Crystal record: TiIr6Rh (Fm-3m)

The starting structure is a calculated one from the Open Quantum Materials Database.

Our DFT code relaxed the cell in r2SCAN, with our DFT code's soft PAW datasets, plane waves to 500 eV, Gaussian smearing of 0.1 eV. A copy was also relaxed with PBEsol (our DFT code).

Computing times, on virtual CPUs of a shared AMD EPYC server
Method | k-points | One run
r2SCAN (our DFT code) | 9×9×9 | 45 s on 1 CPU
PBEsol (our DFT code) | 9×9×9 | 25 s on 1 CPU
MS-B86bl (VASP) | 9×9×9 | not given
revTPSS (VASP) | 9×9×9 | not given
HSE06 (our DFT code) | 7×7×7 | 31 s on 8 CPUs
HISS (our DFT code) | 7×7×7 | 33 s on 8 CPUs
One run is the wall time to compute the 8-atom cell from scratch, at fixed geometry with those k-points, plus any analysis of its bands, orbitals and charges, which differs between methods.

The resistivity is only the part that phonons cause in a perfect, ordered crystal, by the Boltzmann equation with harmonic phonons and no thermal expansion. In tests, half of 74 compounds measured 1.1 to 2 times r2SCAN's value, or 1.2 to 2.1 times PBEsol's, in part from their defects. A quarter measured more, carbides often several times as much, and a few about a third less than was computed. Spin-orbit coupling is left out, and can matter with Ir: in tests with Ta, W, Re, Ir and Pt, leaving it out put the resistivity 4 to 36% low.

Property | Method and value
Formation energy (eV/atom) | r2SCAN gives −0.396, PBEsol gives −0.369
Volume per atom (Å³) | r2SCAN gives 14.17, PBEsol gives 13.99
Resistivity from phonons at 300 K (mean over directions), in μΩ cm | r2SCAN gives 9.7, PBEsol gives 8.2
Bulk modulus (GPa) | PBEsol gives 346

It has no band gap in r2SCAN, and the states at the Fermi level are mainly Ir d. It has none in HSE06 or HISS either.

At 0 K, r2SCAN finds no imaginary vibration in a supercell of 64 atoms.

The crystal is cubic (Fm-3m). Its primitive cell in POSCAR format:
TiIr6Rh
1.0
0 3.8413 3.8413
3.8413 0 3.8413
3.8413 3.8413 0
Ti Rh Ir
1 1 6
Direct
0 0 0
0.5 0.5 0.5
0.5 0 0
0.5 0 0.5
0 0.5 0.5
0 0.5 0
0.5 0.5 0
0 0 0.5